Relaxed structures: Ag4In

One point defect at a time was put into Ag4In: Ag vacancy (site 5 of 5); In vacancy. The perfect cell has 40 atoms. Its lattice was held, and the atoms relaxed.

A neutral Ag vacancy (site 5 of 5) in Ag4In (P-6m2), 40-atom cell, relaxed in PBEsol:
{"group": "P-6m2", "cell": {"a": 5.974, "c": 23.174}, "sites": [["Ag", "1c", "1/3", "2/3", 0], ["Ag", "2g", 0, 0, 0.3069], ["Ag", "2h", "1/3", "2/3", 0.2084], ["Ag", "2h", "1/3", "2/3", 0.4038], ["Ag", "3j", 0.3334, 0.1667, 0], ["Ag", "3k", 0.0002, 0.5001, 0.5], ["Ag", "6n", 0, 0.5, 0.3066], ["Ag", "6n", 0.3286, 0.1643, 0.4049], ["Ag", "6n", 0.3332, 0.1666, 0.2086], ["In", "2g", 0, 0, 0.1049], ["In", "6n", 0.5001, 0.0001, 0.1049]]}

A neutral In vacancy in Ag4In (P-6m2), 40-atom cell, relaxed in PBEsol:
{"group": "P3", "cell": {"a": 5.974, "c": 23.174}, "sites": [["Ag", "1a", 0, 0, 0.3049], ["Ag", "1a", 0, 0, 0.5006], ["Ag", "1a", 0, 0, 0.6953], ["Ag", "1b", "1/3", "2/3", 0.207], ["Ag", "1b", "1/3", "2/3", 0.4028], ["Ag", "1b", "1/3", "2/3", 0.5979], ["Ag", "1b", "1/3", "2/3", 0.797], ["Ag", "1b", "1/3", "2/3", 0.9958], ["Ag", "3d", 0.0001, 0.5015, 0.3049], ["Ag", "3d", 0.0028, 0.493, 0.6961], ["Ag", "3d", 0.3329, 0.1825, 0.0011], ["Ag", "3d", 0.3331, 0.166, 0.4028], ["Ag", "3d", 0.3333, 0.1868, 0.7926], ["Ag", "3d", 0.3339, 0.1654, 0.2071], ["Ag", "3d", 0.3343, 0.1707, 0.5981], ["Ag", "3d", 0.4991, 0.0001, 0.5004], ["In", "1a", 0, 0, 0.1047], ["In", "3d", 0.0009, 0.4985, 0.1036], ["In", "3d", 0.0221, 0.3575, 0.8961]]}
